Crystal record: EuNi4Sb2 (R-3m)

This crystal was built from CaNi4Sb2 (R-3m) by replacing Ca by Eu.

We optimised the atoms and lattice with plane-wave PBEsol, keeping the symmetry. For comparison we relaxed it with the hybrid HSE06, the machine-learned potential MACE-MPA-0 and the hybrid HISS.

Computing times, on virtual CPUs of a shared AMD EPYC server
Method | k-points | One run
PBEsol | 10×10×10 | 2.4 min on 1 CPU
HISS | 8×8×8 | 69 s on 16 CPUs
HSE06 | 8×8×8 | 97 s on 16 CPUs
MACE-MPA-0 | n/a | under 1 s on 1 CPU
One run is the wall time to compute the 7-atom cell from scratch, at fixed geometry with those k-points, plus any analysis of its bands, orbitals and charges, which differs between methods.

PBEsol: Without U the 4f levels lie too near the Fermi level. HSE06: An open 4f shell can settle in one of several states, which need not be the lowest. HISS: An open 4f shell can settle in one of several states, which need not be the lowest. HSE06 tends to make a metal's bands too wide and its moments too large, so a GGA is often nearer to measurement. HISS tends to make a metal's bands too wide and its moments too large, so a GGA is often nearer to measurement. HISS is a doubly range-separated hybrid on PBE, with exact exchange only at middle range. The density of states is a broadened average over interpolated bands, and can be 20% or more from the value at the Fermi level itself. Bulk EuNi4Sb2 was computed with parallel spins. At its relaxed geometry under PBEsol, the lower of two antiparallel starts ends within 15 meV per magnetic atom, so the true order is left open.

{"space_group": "R-3m (No. 166, hexagonal axes)", "abc_angstrom": [4.131, 4.131, 23.93], "angles": [90, 90, 120], "sites": [["Eu", "3a", 0, 0, 0], ["Ni", "6c", 0, 0, 0.1431], ["Ni", "6c", 0, 0, 0.4491], ["Sb", "6c", 0, 0, 0.2475]]}

Method | Formation energy (eV/atom) | Spin moment per atom (μB) | Volume per atom (Å³) | Density of states at E_F (states/eV per atom)
PBEsol | −0.418 | 0.99 | 16.84 | 1.09
HSE06 | n/a | 1.30 | n/a | 0.37
MACE-MPA-0 | −0.344 | n/a | 17.84 | n/a
HISS | n/a | 1.16 | 17.62 | 0.27

It has no band gap in PBEsol, and the states at the Fermi level are mainly Eu f and Ni d. It has none in HISS or HSE06 either.

At 0 K, MACE-MPA-0 finds almost no stiffness against one strain.